Crystal record: Cs3CoGe2O7 (C2/c)

The starting structure is that of Cs3AlGe2O7 (C2/c), with Al replaced by Co.

VASP relaxed the atoms and the lattice in PBE+U, with PBE PAW potentials (O, Co, Ge_d, Cs_sv), a 520 eV cutoff, Gaussian smearing of 0.05 eV, U = 3.32 eV on Co d and 3×3×4 k-points along the computed cell's own vectors. r2SCAN was run once at that geometry, with no U, from the same starting spins. The spins are collinear and spin–orbit coupling is left out, so no moment has an orbital part. An atom's moment is the part within a sphere round it, so the atoms' moments needn't add up to the cell's. In a test, such moments on V to Ni lay typically 0.2 to 0.4 μB from measured ordered moments. In a test, a search of spin orders like the one below ended with antiparallel spins for three in four known antiferromagnets, and with parallel ones for seven in eight ferromagnets.

Computing times, on virtual CPUs of a shared Intel Xeon server
Method | k-points | Work | Runs | Total CPU time
PBE+U (VASP) | 3×3×4 | 1 cell of 26 atoms, relaxed | 8 | 10 h
r2SCAN (VASP) | 3×3×4 | 1 cell of 26 atoms, fixed geometry | 1 | 2.4 h
A total includes any relaxation, mostly from another method's geometry, and further runs for band edges, spin states, other properties or references, whose cells and meshes can differ.

The PBE+U formation energy is against the pure elements, each relaxed by the same method but with no U on Co. It includes the fitted corrections of Wang et al. (2021) that the Materials Project uses: −0.687 eV for each O and −1.638 eV for each Co. In a test on known compounds, such values lay typically 0.05 eV per atom from measured enthalpies, and over 0.18 in one case of ten. It doesn't show whether the crystal is stable against other compounds.

The crystal is monoclinic, C2/c (No. 15), with a = 9.914 Å, b = 17.409 Å, c = 7.944 Å, β = 127.3°. These and the sites are of the conventional cell, and the computed one has 26 atoms.

Element | Site | Position | Spin moment in PBE+U (μB) | Spin moment in r2SCAN (μB)
O | 8f | 0.1704, 0.4946, 0.2697 | 0.17 | 0.19
O | 8f | 0.1060, 0.3769, 0.4887 | 0.18 | 0.20
O | 8f | 0.1402, 0.1366, 0.0544 | 0.02 | 0.03
O | 4e | 0, 0.6400, 1/4 | 0.01 | 0.01
Co | 4e | 0, 0.4400, 1/4 | 3.02 | 2.97
Ge | 8f | 0.3343, 0.0975, 0.2548 | 0.02 | 0.01
Cs | 8f | 0.2858, 0.3060, 0.2636 | 0.00 | 0.00
Cs | 4e | 0, 0.0141, 1/4 | 0.00 | 0.00

Net spin moment of the 26-atom cell: PBE+U gives 8.00 μB, r2SCAN gives 8.00 μB
Formation energy: PBE+U gives −1.978 eV/atom
Volume: PBE+U gives 20.98 Å³ per atom

In PBE+U the state given has parallel spins, and a gap at the computed k-points. Its spins started with sizes of 0.6 μB on Co. The crystal was first relaxed from a start with parallel spins, and one other pattern of signs was then tried at that geometry. The first state is the one given. The other had antiparallel spins that cancel, and lay within 1 meV per atom of Co of it, above or below. So small a difference leaves the true order open. The relaxation kept the symmetry of the atoms and their starting spins. Any distortions of under 0.02 Å were then averaged out.